Relaxed structures: La2Au4Ga3Sb

In La2Au4Ga3Sb, one Sb atom in 4 was replaced by As or Sn. All runs used one cell of 40 atoms, in which the atoms and the lattice relaxed.

La2Au4Ga3Sb (P-4m2), relaxed in r2SCAN+D3(BJ):
{"group": "P-4m2", "cell": {"a": 4.434, "c": 10.948}, "sites": [["Au", "1a", 0, 0, 0], ["Au", "1b", 0.5, 0.5, 0], ["Au", "2g", 0, 0.5, 0.6492], ["Ga", "1c", 0.5, 0.5, 0.5], ["Ga", "2g", 0, 0.5, 0.8765], ["La", "2g", 0, 0.5, 0.2374], ["Sb", "1d", 0, 0, 0.5]]}

La2Au4Ga3Sb (P-4m2), relaxed in HSE06:
{"group": "P-4m2", "cell": {"a": 4.468, "c": 10.997}, "sites": [["Au", "1a", 0, 0, 0], ["Au", "1b", 0.5, 0.5, 0], ["Au", "2g", 0, 0.5, 0.648], ["Ga", "1c", 0.5, 0.5, 0.5], ["Ga", "2g", 0, 0.5, 0.8763], ["La", "2g", 0, 0.5, 0.2373], ["Sb", "1d", 0, 0, 0.5]]}

La2Au4Ga3Sb (P-4m2), relaxed in HSE12:
{"group": "P-4m2", "cell": {"a": 4.464, "c": 10.992}, "sites": [["Au", "1a", 0, 0, 0], ["Au", "1b", 0.5, 0.5, 0], ["Au", "2g", 0, 0.5, 0.6477], ["Ga", "1c", 0.5, 0.5, 0.5], ["Ga", "2g", 0, 0.5, 0.8762], ["La", "2g", 0, 0.5, 0.2377], ["Sb", "1d", 0, 0, 0.5]]}

As substituting for Sb in La2Au4Ga3Sb (P-4m2), 1 in 4, relaxed in r2SCAN:
{"group": "I-4m2", "cell": {"a": 8.948, "c": 21.713}, "sites": [["As", "2b", 0, 0, 0.5], ["Au", "2c", 0, 0.5, 0.25], ["Au", "2d", 0, 0.5, 0.75], ["Au", "4e", 0, 0, 0.2498], ["Au", "8h", 0.25, 0.25, 0.75], ["Au", "8i", 0, 0.2407, 0.5723], ["Au", "8i", 0, 0.2509, 0.0732], ["Ga", "8g", 0.2474, 0.2474, 0.5], ["Ga", "8i", 0, 0.2501, 0.1883], ["Ga", "8i", 0, 0.2504, 0.6878], ["La", "8i", 0, 0.2484, 0.3702], ["La", "8i", 0, 0.2511, 0.8693], ["Sb", "2a", 0, 0, 0], ["Sb", "4f", 0, 0.5, 0.5015]]}

As substituting for Sb in La2Au4Ga3Sb (P-4m2), 1 in 4, relaxed in PBEsol:
{"group": "I-4m2", "cell": {"a": 8.85, "c": 21.608}, "sites": [["As", "2b", 0, 0, 0.5], ["Au", "2c", 0, 0.5, 0.25], ["Au", "2d", 0, 0.5, 0.75], ["Au", "4e", 0, 0, 0.25], ["Au", "8h", 0.2497, 0.2503, 0.75], ["Au", "8i", 0, 0.2401, 0.5722], ["Au", "8i", 0, 0.2515, 0.0732], ["Ga", "8g", 0.2475, 0.2475, 0.5], ["Ga", "8i", 0, 0.25, 0.188], ["Ga", "8i", 0, 0.2504, 0.6873], ["La", "8i", 0, 0.2489, 0.3699], ["La", "8i", 0, 0.251, 0.8693], ["Sb", "2a", 0, 0, 0], ["Sb", "4f", 0, 0.5, 0.5019]]}

As substituting for Sb in La2Au4Ga3Sb (P-4m2), 1 in 4, relaxed in r2SCAN+D3(BJ):
{"group": "I-4m2", "cell": {"a": 8.875, "c": 21.672}, "sites": [["As", "2b", 0, 0, 0.5], ["Au", "2c", 0, 0.5, 0.25], ["Au", "2d", 0, 0.5, 0.75], ["Au", "4e", 0, 0, 0.2499], ["Au", "8h", 0.2499, 0.2501, 0.75], ["Au", "8i", 0, 0.2408, 0.5724], ["Au", "8i", 0, 0.2509, 0.0734], ["Ga", "8g", 0.2475, 0.2475, 0.5], ["Ga", "8i", 0, 0.25, 0.1881], ["Ga", "8i", 0, 0.2504, 0.6875], ["La", "8i", 0, 0.2486, 0.3704], ["La", "8i", 0, 0.2511, 0.8696], ["Sb", "2a", 0, 0, 0], ["Sb", "4f", 0, 0.5, 0.5015]]}

As substituting for Sb in La2Au4Ga3Sb (P-4m2), 1 in 4, relaxed in HSE06:
{"group": "I-4m2", "cell": {"a": 8.942, "c": 21.776}, "sites": [["As", "2b", 0, 0, 0.5], ["Au", "2c", 0, 0.5, 0.25], ["Au", "2d", 0, 0.5, 0.75], ["Au", "4e", 0, 0, 0.2497], ["Au", "8h", 0.25, 0.25, 0.25], ["Au", "8i", 0, 0.2409, 0.572], ["Au", "8i", 0, 0.2509, 0.0727], ["Ga", "8g", 0.2472, 0.2472, 0.5], ["Ga", "8i", 0, 0.25, 0.1879], ["Ga", "8i", 0, 0.2504, 0.6875], ["La", "8i", 0, 0.2485, 0.3705], ["La", "8i", 0, 0.2513, 0.8697], ["Sb", "2a", 0, 0, 0], ["Sb", "4f", 0, 0.5, 0.5014]]}

As substituting for Sb in La2Au4Ga3Sb (P-4m2), 1 in 4, relaxed in HSE12:
{"group": "I-4m2", "cell": {"a": 8.932, "c": 21.777}, "sites": [["As", "2b", 0, 0, 0.5], ["Au", "2c", 0, 0.5, 0.25], ["Au", "2d", 0, 0.5, 0.75], ["Au", "4e", 0, 0, 0.2498], ["Au", "8h", 0.25, 0.25, 0.25], ["Au", "8i", 0, 0.2412, 0.5719], ["Au", "8i", 0, 0.2508, 0.0727], ["Ga", "8g", 0.2473, 0.2473, 0.5], ["Ga", "8i", 0, 0.2499, 0.1879], ["Ga", "8i", 0, 0.2504, 0.6874], ["La", "8i", 0, 0.2484, 0.3707], ["La", "8i", 0, 0.2515, 0.8699], ["Sb", "2a", 0, 0, 0], ["Sb", "4f", 0, 0.5, 0.5013]]}

Sn substituting for Sb in La2Au4Ga3Sb (P-4m2), 1 in 4, relaxed in r2SCAN:
{"group": "I-4m2", "cell": {"a": 8.949, "c": 21.851}, "sites": [["Au", "2c", 0, 0.5, 0.25], ["Au", "2d", 0, 0.5, 0.75], ["Au", "4e", 0, 0, 0.2493], ["Au", "8h", 0.2496, 0.2504, 0.25], ["Au", "8i", 0, 0.2461, 0.5742], ["Au", "8i", 0, 0.2511, 0.0735], ["Ga", "8g", 0.2472, 0.2472, 0.5], ["Ga", "8i", 0, 0.2496, 0.6887], ["Ga", "8i", 0, 0.2501, 0.1881], ["La", "8i", 0, 0.249, 0.8687], ["La", "8i", 0, 0.2505, 0.3685], ["Sb", "2a", 0, 0, 0], ["Sb", "4f", 0, 0.5, 0.5017], ["Sn", "2b", 0, 0, 0.5]]}

Sn substituting for Sb in La2Au4Ga3Sb (P-4m2), 1 in 4, relaxed in PBEsol:
{"group": "I-4m2", "cell": {"a": 8.855, "c": 21.74}, "sites": [["Au", "2c", 0, 0.5, 0.25], ["Au", "2d", 0, 0.5, 0.75], ["Au", "4e", 0, 0, 0.2494], ["Au", "8h", 0.2495, 0.2505, 0.25], ["Au", "8i", 0, 0.2469, 0.5742], ["Au", "8i", 0, 0.251, 0.0735], ["Ga", "8g", 0.2476, 0.2476, 0.5], ["Ga", "8i", 0, 0.2497, 0.6884], ["Ga", "8i", 0, 0.2501, 0.1878], ["La", "8i", 0, 0.2491, 0.8686], ["La", "8i", 0, 0.2501, 0.3686], ["Sb", "2a", 0, 0, 0], ["Sb", "4f", 0, 0.5, 0.5014], ["Sn", "2b", 0, 0, 0.5]]}

Sn substituting for Sb in La2Au4Ga3Sb (P-4m2), 1 in 4, relaxed in r2SCAN+D3(BJ):
{"group": "I-4m2", "cell": {"a": 8.884, "c": 21.783}, "sites": [["Au", "2c", 0, 0.5, 0.25], ["Au", "2d", 0, 0.5, 0.75], ["Au", "4e", 0, 0, 0.2493], ["Au", "8h", 0.2496, 0.2504, 0.25], ["Au", "8i", 0, 0.2466, 0.5742], ["Au", "8i", 0, 0.251, 0.0736], ["Ga", "8g", 0.2473, 0.2473, 0.5], ["Ga", "8i", 0, 0.2496, 0.6885], ["Ga", "8i", 0, 0.2501, 0.1879], ["La", "8i", 0, 0.2491, 0.869], ["La", "8i", 0, 0.2502, 0.3689], ["Sb", "2a", 0, 0, 0], ["Sb", "4f", 0, 0.5, 0.5015], ["Sn", "2b", 0, 0, 0.5]]}

Sn substituting for Sb in La2Au4Ga3Sb (P-4m2), 1 in 4, relaxed in HSE06:
{"group": "I-4m2", "cell": {"a": 8.947, "c": 21.911}, "sites": [["Au", "2c", 0, 0.5, 0.25], ["Au", "2d", 0, 0.5, 0.75], ["Au", "4e", 0, 0, 0.2493], ["Au", "8h", 0.2496, 0.2504, 0.25], ["Au", "8i", 0, 0.247, 0.5739], ["Au", "8i", 0, 0.2508, 0.0732], ["Ga", "8g", 0.2473, 0.2473, 0.5], ["Ga", "8i", 0, 0.2493, 0.6885], ["Ga", "8i", 0, 0.2501, 0.1878], ["La", "8i", 0, 0.249, 0.8691], ["La", "8i", 0, 0.2503, 0.3688], ["Sb", "2a", 0, 0, 0], ["Sb", "4f", 0, 0.5, 0.5014], ["Sn", "2b", 0, 0, 0.5]]}

Sn substituting for Sb in La2Au4Ga3Sb (P-4m2), 1 in 4, relaxed in HSE12:
{"group": "I-4m2", "cell": {"a": 8.939, "c": 21.904}, "sites": [["Au", "2c", 0, 0.5, 0.25], ["Au", "2d", 0, 0.5, 0.75], ["Au", "4e", 0, 0, 0.2493], ["Au", "8h", 0.2497, 0.2503, 0.25], ["Au", "8i", 0, 0.2472, 0.5737], ["Au", "8i", 0, 0.2508, 0.073], ["Ga", "8g", 0.2472, 0.2472, 0.5], ["Ga", "8i", 0, 0.2491, 0.6884], ["Ga", "8i", 0, 0.2501, 0.1878], ["La", "8i", 0, 0.2489, 0.8693], ["La", "8i", 0, 0.2503, 0.369], ["Sb", "2a", 0, 0, 0], ["Sb", "4f", 0, 0.5, 0.5014], ["Sn", "2b", 0, 0, 0.5]]}
